Monoclinic C5H8NO3PTe from first principles

This crystal was built from C5H8NO3PS (P21/c) by replacing S by Te.

We optimised the atoms and lattice with plane-wave HSE06+D3 in VASP, keeping the symmetry. For comparison we relaxed it with r2SCAN+D3(BJ) (our DFT code).

Computing times, on virtual CPUs of a shared Intel Xeon server
Method | k-points | One run
HSE06+D3 (VASP) | 2×2×2 | not given
r2SCAN+D3(BJ) (our DFT code) | 3×2×2 | 1.8 min on 4 CPUs
r2SCAN+D4 (VASP) | 3×2×2 | not given
mTASK (VASP) | 3×2×2 | not given
DD-RSH-CAM (VASP) | 2×1×1 | not given
One run is the wall time to compute the 76-atom cell from scratch, at fixed geometry with those k-points, plus any analysis of its bands, orbitals and charges, which differs between methods. One run of DD-RSH-CAM (VASP) leaves out the run for its permittivity. Semilocal runs correct the energies, forces and stresses of HSE06+D3 (VASP) for a coarse k-mesh, and a single run's time leaves them out.

Spin-orbit coupling is left out of the properties listed below, though the crystal holds Te. The formation energy's elemental references include diamond-cubic C and orthorhombic P. HSE06+D3 (VASP): In tests on layered crystals, this functional mostly had a layer's own lattice within 1%, but put the layers 2 to 3% too far apart. The HSE06+D3 k-mesh is coarse, which can put its gap about 0.05 eV off.

data_C5H8NO3PTe
_symmetry_space_group_name_H-M 'P21/c'
_symmetry_Int_Tables_number 14
_cell_length_a 8.395
_cell_length_b 11.347
_cell_length_c 9.311
_cell_angle_alpha 90
_cell_angle_beta 91.71
_cell_angle_gamma 90
loop_
_atom_site_label
_atom_site_fract_x
_atom_site_fract_y
_atom_site_fract_z
H1 0.0777 0.777 0.3402
H2 0.1151 0.0733 0.4117
H3 0.206 0.912 0.1158
H4 0.4138 0.2304 0.406
H5 0.1074 0.5344 0.3884
H6 0.4005 0.0152 0.2464
H7 0.517 0.2002 0.1429
H8 0.2057 0.3501 0.2725
C1 0.3668 0.3108 0.4512
C2 0.1956 0.4776 0.4395
C3 0.3632 0.0504 0.1427
C4 0.4246 0.1517 0.0848
C5 0.252 0.3763 0.3771
N1 0.2508 0.9896 0.0695
O1 0.0266 0.7569 0.4336
O2 0.0513 0.1276 0.3497
O3 0.1361 0.7911 0.1807
P1 0.0942 0.6912 0.0789
Te1 0.3067 0.5565 0.0402

Method | Band gap (eV) | Formation energy (eV/atom) | Volume per atom (Å³)
HSE06+D3 | 2.68 | n/a | 11.66
r2SCAN+D3(BJ) | 1.94 | −0.532 | 11.44

In HSE06+D3 the gap is nearly direct. The hybrid DD-RSH-CAM in the program VASP disagrees on the band gap, giving 4.40 eV. The machine-learned potential MACE-MPA-0+D3(BJ) has no result, as it relaxes the crystal to another structure.